Relaxed structures: CaRhIn

In CaRhIn, every Rh atom was replaced by Co, Ru or Ir. Each began in the structure of CaRhIn, and the atoms and the lattice relaxed within its symmetry.

CaRhIn (Pnma), relaxed in r2SCAN (our DFT code):
{"group": "Pnma", "cell": {"a": 7.274, "b": 4.364, "c": 8.24}, "sites": [["Ca", "4c", 0.0244, 0.25, 0.8229], ["In", "4c", 0.1513, 0.25, 0.4329], ["Rh", "4c", 0.2217, 0.75, 0.6218]]}

CaRhIn (Pnma), relaxed in PBEsol (our DFT code):
{"group": "Pnma", "cell": {"a": 7.194, "b": 4.316, "c": 8.218}, "sites": [["Ca", "4c", 0.0249, 0.25, 0.823], ["In", "4c", 0.151, 0.25, 0.4336], ["Rh", "4c", 0.2239, 0.75, 0.6232]]}

CaRhIn (Pnma), relaxed in r2SCAN+rVV10 (our DFT code):
{"group": "Pnma", "cell": {"a": 7.232, "b": 4.332, "c": 8.23}, "sites": [["Ca", "4c", 0.0245, 0.25, 0.8234], ["In", "4c", 0.1508, 0.25, 0.4335], ["Rh", "4c", 0.2229, 0.75, 0.623]]}

CaRhIn (Pnma), relaxed in HSE06 (our DFT code):
{"group": "Pnma", "cell": {"a": 7.297, "b": 4.345, "c": 8.286}, "sites": [["Ca", "4c", 0.0255, 0.25, 0.8239], ["In", "4c", 0.1488, 0.25, 0.4334], ["Rh", "4c", 0.2224, 0.75, 0.6237]]}

CaRhIn (Pnma), relaxed in vdW-DF-cx (SIESTA):
{"group": "Pnma", "cell": {"a": 7.188, "b": 4.315, "c": 8.332}, "sites": [["Ca", "4c", 0.0256, 0.25, 0.8228], ["In", "4c", 0.1511, 0.25, 0.434], ["Rh", "4c", 0.228, 0.75, 0.6247]]}

CaCoIn (Pnma), relaxed in PBEsol (our DFT code):
{"group": "Pnma", "cell": {"a": 7.124, "b": 4.247, "c": 7.956}, "sites": [["Ca", "4c", 0.0214, 0.25, 0.8225], ["Co", "4c", 0.2137, 0.75, 0.623], ["In", "4c", 0.1553, 0.25, 0.4333]]}

CaCoIn (Pnma), relaxed in r2SCAN+rVV10 (our DFT code) (doubtful: a missing or small moment may come from starting with too little spin, or none):
{"group": "Pnma", "cell": {"a": 7.174, "b": 4.27, "c": 7.972}, "sites": [["Ca", "4c", 0.0203, 0.25, 0.8227], ["Co", "4c", 0.2122, 0.75, 0.6234], ["In", "4c", 0.1556, 0.25, 0.4337]]}

CaRuIn (Pnma), relaxed in PBEsol (our DFT code) (doubtful: two programs disagree under PBEsol):
{"group": "Pnma", "cell": {"a": 7.258, "b": 4.328, "c": 8.149}, "sites": [["Ca", "4c", 0.0182, 0.25, 0.8231], ["In", "4c", 0.1568, 0.25, 0.4353], ["Ru", "4c", 0.2136, 0.75, 0.6257]]}

CaRuIn (Pnma), relaxed in r2SCAN+rVV10 (our DFT code):
{"group": "Pnma", "cell": {"a": 7.308, "b": 4.351, "c": 8.149}, "sites": [["Ca", "4c", 0.0171, 0.25, 0.8232], ["In", "4c", 0.158, 0.25, 0.4347], ["Ru", "4c", 0.2114, 0.75, 0.625]]}

CaIrIn (Pnma), relaxed in PBEsol (our DFT code) (doubtful: two programs disagree under PBEsol):
{"group": "Pnma", "cell": {"a": 7.184, "b": 4.36, "c": 8.177}, "sites": [["Ca", "4c", 0.0237, 0.25, 0.8227], ["In", "4c", 0.1535, 0.25, 0.432], ["Ir", "4c", 0.2242, 0.75, 0.6196]]}

CaIrIn (Pnma), relaxed in r2SCAN+rVV10 (our DFT code):
{"group": "Pnma", "cell": {"a": 7.218, "b": 4.372, "c": 8.184}, "sites": [["Ca", "4c", 0.0232, 0.25, 0.8229], ["In", "4c", 0.1533, 0.25, 0.4316], ["Ir", "4c", 0.2235, 0.75, 0.619]]}

CaIrIn (Pnma), relaxed in HSE06 (our DFT code):
{"group": "Pnma", "cell": {"a": 7.264, "b": 4.41, "c": 8.202}, "sites": [["Ca", "4c", 0.0234, 0.25, 0.8231], ["In", "4c", 0.1525, 0.25, 0.4319], ["Ir", "4c", 0.2223, 0.75, 0.6189]]}

CaIrIn (Pnma), relaxed in vdW-DF-cx (SIESTA):
{"group": "Pnma", "cell": {"a": 7.174, "b": 4.388, "c": 8.228}, "sites": [["Ca", "4c", 0.023, 0.25, 0.8209], ["In", "4c", 0.1558, 0.25, 0.4308], ["Ir", "4c", 0.2269, 0.75, 0.6177]]}

CaCoIn (Pnma), held on the lattice of CaRhIn, spin-polarized, relaxed in r2SCAN (our DFT code):
{"group": "Pnma", "cell": {"a": 7.275, "b": 4.362, "c": 8.242}, "sites": [["Ca", "4c", 0.0149, 0.25, 0.8155], ["Co", "4c", 0.212, 0.75, 0.62], ["In", "4c", 0.1638, 0.25, 0.4347]]}

CaCoIn (Pnma), held on the lattice of CaRhIn, spin-polarized, relaxed in PBEsol (our DFT code):
{"group": "Pnma", "cell": {"a": 7.194, "b": 4.316, "c": 8.218}, "sites": [["Ca", "4c", 0.0206, 0.25, 0.8205], ["Co", "4c", 0.2115, 0.75, 0.6231], ["In", "4c", 0.1561, 0.25, 0.4338]]}

CaCoIn (Pnma), held on the lattice of CaRhIn, spin-polarized, relaxed in r2SCAN+rVV10 (our DFT code):
{"group": "Pnma", "cell": {"a": 7.233, "b": 4.331, "c": 8.23}, "sites": [["Ca", "4c", 0.016, 0.25, 0.8165], ["Co", "4c", 0.2133, 0.75, 0.6215], ["In", "4c", 0.1625, 0.25, 0.4355]]}
